Relaxed structures: Ti4Co3Pd

One point defect at a time was put into Ti4Co3Pd: Co vacancy (14-fold site); Pd vacancy; Co-on-Pd antisite. The perfect cell has 32 atoms. Its lattice was held, and the atoms relaxed.

Ti4Co3Pd (R-3m), spin-polarized, relaxed in r2SCAN:
{"group": "R-3m", "cell": {"a": 4.302, "c": 21.037}, "sites": [["Co", "3a", 0, 0, 0], ["Co", "6c", 0, 0, 0.2501], ["Pd", "3b", 0, 0, 0.5], ["Ti", "6c", 0, 0, 0.1206], ["Ti", "6c", 0, 0, 0.3717]]}

Ti4Co3Pd (R-3m), spin-polarized, relaxed in r2SCAN+rVV10:
{"group": "R-3m", "cell": {"a": 4.288, "c": 20.967}, "sites": [["Co", "3a", 0, 0, 0], ["Co", "6c", 0, 0, 0.2498], ["Pd", "3b", 0, 0, 0.5], ["Ti", "6c", 0, 0, 0.1206], ["Ti", "6c", 0, 0, 0.3716]]}

A neutral Co vacancy (14-fold site) in Ti4Co3Pd (R-3m), 32-atom cell, spin-polarized, relaxed in r2SCAN (doubtful):
{"group": "R3m", "cell": {"a": 8.605, "c": 21.037}, "sites": [["Co", "3a", 0, 0, 0.2482], ["Co", "3a", 0, 0, 0.5021], ["Co", "9b", 0.0037, 0.5018, 0.7497], ["Co", "9b", 0.0052, 0.5026, 0.2511], ["Co", "9b", 0.1739, 0.3477, 0.8336], ["Pd", "3a", 0, 0, 0.9999], ["Pd", "9b", 0.0215, 0.5107, 0.9986], ["Ti", "3a", 0, 0, 0.1263], ["Ti", "3a", 0, 0, 0.3827], ["Ti", "3a", 0, 0, 0.6253], ["Ti", "3a", 0, 0, 0.8633], ["Ti", "9b", 0.0064, 0.5032, 0.6194], ["Ti", "9b", 0.0164, 0.5082, 0.381], ["Ti", "9b", 0.1677, 0.3355, 0.2049], ["Ti", "9b", 0.1706, 0.3413, 0.4623]]}

A neutral Co vacancy (14-fold site) in Ti4Co3Pd (R-3m), 32-atom cell, spin-polarized, relaxed in PBEsol:
{"group": "R3m", "cell": {"a": 8.463, "c": 20.702}, "sites": [["Co", "3a", 0, 0, 0.2467], ["Co", "3a", 0, 0, 0.5202], ["Co", "9b", 0.0223, 0.5112, 0.7431], ["Co", "9b", 0.1676, 0.3352, 0.5849], ["Co", "9b", 0.1688, 0.3376, 0.8348], ["Pd", "3a", 0, 0, 0.9951], ["Pd", "9b", 0.015, 0.5075, 0.9986], ["Ti", "3a", 0, 0, 0.1253], ["Ti", "3a", 0, 0, 0.3958], ["Ti", "3a", 0, 0, 0.6275], ["Ti", "3a", 0, 0, 0.8624], ["Ti", "9b", 0.0008, 0.5004, 0.6183], ["Ti", "9b", 0.0047, 0.5023, 0.1297], ["Ti", "9b", 0.0091, 0.5045, 0.3823], ["Ti", "9b", 0.1694, 0.3388, 0.2004]]}

A neutral Co vacancy (14-fold site) in Ti4Co3Pd (R-3m), 32-atom cell, spin-polarized, relaxed in r2SCAN+rVV10 (doubtful):
{"group": "R3m", "cell": {"a": 8.577, "c": 20.967}, "sites": [["Co", "3a", 0, 0, 0.2483], ["Co", "3a", 0, 0, 0.5021], ["Co", "9b", 0.0037, 0.5018, 0.7496], ["Co", "9b", 0.0051, 0.5026, 0.2512], ["Co", "9b", 0.1739, 0.3478, 0.8336], ["Pd", "3a", 0, 0, 0], ["Pd", "9b", 0.0214, 0.5107, 0.9985], ["Ti", "3a", 0, 0, 0.1263], ["Ti", "3a", 0, 0, 0.3828], ["Ti", "3a", 0, 0, 0.6256], ["Ti", "3a", 0, 0, 0.8633], ["Ti", "9b", 0.0065, 0.5032, 0.6194], ["Ti", "9b", 0.0169, 0.5084, 0.381], ["Ti", "9b", 0.1679, 0.3357, 0.2048], ["Ti", "9b", 0.1709, 0.3417, 0.4622]]}

A neutral Pd vacancy in Ti4Co3Pd (R-3m), 32-atom cell, spin-polarized, relaxed in r2SCAN (doubtful):
{"group": "R-3m", "cell": {"a": 8.605, "c": 21.037}, "sites": [["Co", "3b", 0, 0, 0.5], ["Co", "6c", 0, 0, 0.2511], ["Co", "9d", 0, 0.5, 0.5], ["Co", "18h", 0.0066, 0.5033, 0.2486], ["Pd", "9e", 0, 0.5, 0], ["Ti", "6c", 0, 0, 0.1238], ["Ti", "6c", 0, 0, 0.3781], ["Ti", "18h", 0.0052, 0.5026, 0.8721], ["Ti", "18h", 0.0209, 0.5105, 0.623]]}

A neutral Pd vacancy in Ti4Co3Pd (R-3m), 32-atom cell, spin-polarized, relaxed in PBEsol:
{"group": "R-3m", "cell": {"a": 8.463, "c": 20.702}, "sites": [["Co", "3b", 0, 0, 0.5], ["Co", "6c", 0, 0, 0.2512], ["Co", "9d", 0, 0.5, 0.5], ["Co", "18h", 0.01, 0.505, 0.246], ["Pd", "9e", 0, 0.5, 0], ["Ti", "6c", 0, 0, 0.1248], ["Ti", "6c", 0, 0, 0.3786], ["Ti", "18h", 0.0067, 0.5034, 0.8721], ["Ti", "18h", 0.0229, 0.5114, 0.6221]]}

A neutral Pd vacancy in Ti4Co3Pd (R-3m), 32-atom cell, spin-polarized, relaxed in r2SCAN+rVV10:
{"group": "R-3m", "cell": {"a": 8.577, "c": 20.967}, "sites": [["Co", "3b", 0, 0, 0.5], ["Co", "6c", 0, 0, 0.2511], ["Co", "9d", 0, 0.5, 0.5], ["Co", "18h", 0.0061, 0.5031, 0.2486], ["Pd", "9e", 0, 0.5, 0], ["Ti", "6c", 0, 0, 0.1237], ["Ti", "6c", 0, 0, 0.378], ["Ti", "18h", 0.0052, 0.5026, 0.8721], ["Ti", "18h", 0.0211, 0.5106, 0.6231]]}

A neutral Co-on-Pd antisite in Ti4Co3Pd (R-3m), 32-atom cell, spin-polarized, relaxed in r2SCAN:
{"group": "R-3m", "cell": {"a": 8.605, "c": 21.037}, "sites": [["Co", "3a", 0, 0, 0], ["Co", "3b", 0, 0, 0.5], ["Co", "6c", 0, 0, 0.2504], ["Co", "9d", 0, 0.5, 0.5], ["Co", "18h", 0, 0.5, 0.25], ["Pd", "9e", 0, 0.5, 0], ["Ti", "6c", 0, 0, 0.1262], ["Ti", "6c", 0, 0, 0.3792], ["Ti", "18h", 0.0027, 0.5013, 0.8717], ["Ti", "18h", 0.0091, 0.5046, 0.622]]}

A neutral Co-on-Pd antisite in Ti4Co3Pd (R-3m), 32-atom cell, spin-polarized, relaxed in PBEsol:
{"group": "R-3m", "cell": {"a": 8.463, "c": 20.702}, "sites": [["Co", "3a", 0, 0, 0], ["Co", "3b", 0, 0, 0.5], ["Co", "6c", 0, 0, 0.2495], ["Co", "9d", 0, 0.5, 0.5], ["Co", "18h", 0.0004, 0.5002, 0.7505], ["Pd", "9e", 0, 0.5, 0], ["Ti", "6c", 0, 0, 0.1266], ["Ti", "6c", 0, 0, 0.3794], ["Ti", "18h", 0.0041, 0.502, 0.8712], ["Ti", "18h", 0.0095, 0.5047, 0.6213]]}

A neutral Co-on-Pd antisite in Ti4Co3Pd (R-3m), 32-atom cell, spin-polarized, relaxed in r2SCAN+rVV10:
{"group": "R-3m", "cell": {"a": 8.577, "c": 20.967}, "sites": [["Co", "3a", 0, 0, 0], ["Co", "3b", 0, 0, 0.5], ["Co", "6c", 0, 0, 0.2506], ["Co", "9d", 0, 0.5, 0.5], ["Co", "18h", 0.0005, 0.5003, 0.25], ["Pd", "9e", 0, 0.5, 0], ["Ti", "6c", 0, 0, 0.1261], ["Ti", "6c", 0, 0, 0.3791], ["Ti", "18h", 0.0027, 0.5013, 0.8717], ["Ti", "18h", 0.0093, 0.5047, 0.622]]}
